Relaxed structures: CNH6F

In CNH6F, every C atom was replaced by Si or Ge. Each began in the structure of CNH6F, and the atoms and the lattice relaxed within its symmetry.

CNH6F (R3m), relaxed in HSE06+D3 (VASP):
{"group": "R3m", "cell": {"a": 4.368, "c": 13.342}, "sites": [["C", "3a", 0, 0, 0.0025], ["F", "3a", 0, 0, 0.5041], ["H", "9b", 0.0733, 0.5367, 0.8062], ["H", "9b", 0.1983, 0.3966, 0.641], ["N", "3a", 0, 0, 0.1128]]}

CNH6F (R3m), relaxed in rev-vdW-DF2 (VASP):
{"group": "R3m", "cell": {"a": 4.42, "c": 13.297}, "sites": [["C", "3a", 0, 0, 0.9983], ["F", "3a", 0, 0, 0.4956], ["H", "9b", 0.0635, 0.5318, 0.6932], ["H", "9b", 0.2032, 0.4063, 0.5263], ["N", "3a", 0, 0, 0.8866]]}

CNH6F (R3m), relaxed in r2SCAN+D3(BJ) (VASP):
{"group": "R3m", "cell": {"a": 4.409, "c": 12.876}, "sites": [["C", "3a", 0, 0, 0.9996], ["F", "3a", 0, 0, 0.4971], ["H", "9b", 0.0648, 0.5324, 0.695], ["H", "9b", 0.2039, 0.4077, 0.5243], ["N", "3a", 0, 0, 0.8846]]}

SiNH6F (R3m), unstable to distortion according to a learned potential, relaxed in HSE06+D3 (VASP):
{"group": "R3m", "cell": {"a": 4.54, "c": 15.396}, "sites": [["F", "3a", 0, 0, 0.4818], ["H", "9b", 0.0221, 0.5111, 0.3088], ["H", "9b", 0.0787, 0.5394, 0.809], ["N", "3a", 0, 0, 0.1212], ["Si", "3a", 0, 0, 0.0046]]}

SiNH6F (R3m), unstable to distortion according to a learned potential, relaxed in rev-vdW-DF2 (VASP):
{"group": "R3m", "cell": {"a": 4.58, "c": 15.217}, "sites": [["F", "3a", 0, 0, 0.4805], ["H", "9b", 0.0223, 0.5111, 0.3075], ["H", "9b", 0.0778, 0.5389, 0.8106], ["N", "3a", 0, 0, 0.1226], ["Si", "3a", 0, 0, 0.0035]]}

SiNH6F (R3m), unstable to distortion according to a learned potential, relaxed in r2SCAN+D3(BJ) (VASP):
{"group": "R3m", "cell": {"a": 4.553, "c": 14.628}, "sites": [["F", "3a", 0, 0, 0.523], ["H", "9b", 0.1771, 0.3543, 0.0281], ["H", "9b", 0.2058, 0.4115, 0.52], ["N", "3a", 0, 0, 0.8746], ["Si", "3a", 0, 0, 0.9973]]}

GeNH6F (R3m), unstable to distortion according to a learned potential, relaxed in HSE06+D3 (VASP):
{"group": "R3m", "cell": {"a": 4.578, "c": 15.526}, "sites": [["F", "3a", 0, 0, 0.5161], ["Ge", "3a", 0, 0, 0.9989], ["H", "9b", 0.1827, 0.3653, 0.0263], ["H", "9b", 0.2072, 0.4144, 0.523], ["N", "3a", 0, 0, 0.8763]]}

GeNH6F (R3m), unstable to distortion according to a learned potential, relaxed in rev-vdW-DF2 (VASP):
{"group": "R3m", "cell": {"a": 4.616, "c": 15.34}, "sites": [["F", "3a", 0, 0, 0.5166], ["Ge", "3a", 0, 0, 0.0002], ["H", "9b", 0.1831, 0.3661, 0.0276], ["H", "9b", 0.2066, 0.4131, 0.5215], ["N", "3a", 0, 0, 0.8749]]}

GeNH6F (R3m), unstable to distortion according to a learned potential, relaxed in r2SCAN+D3(BJ) (VASP):
{"group": "R3m", "cell": {"a": 4.587, "c": 14.764}, "sites": [["F", "3a", 0, 0, 0.5196], ["Ge", "3a", 0, 0, 0.0013], ["H", "9b", 0.1825, 0.365, 0.0299], ["H", "9b", 0.2068, 0.4136, 0.5188], ["N", "3a", 0, 0, 0.8721]]}
